Relaxed structures: PbZnBiBr

In PbZnBiBr, every Br atom was replaced by Cl or I. Each began in the structure of PbZnBiBr, and the atoms and the lattice relaxed within its symmetry.

PbZnBiCl (P-6m2), held on the lattice of PbZnBiBr, relaxed in rev-vdW-DF2 (VASP):
{"group": "P-6m2", "cell": {"a": 3.6, "c": 21.116}, "sites": [["Bi", "2g", 0, 0, 0.2948], ["Cl", "2h", "1/3", "2/3", 0.1191], ["Pb", "2h", "1/3", "2/3", 0.42], ["Zn", "2g", 0, 0, 0.0557]]}
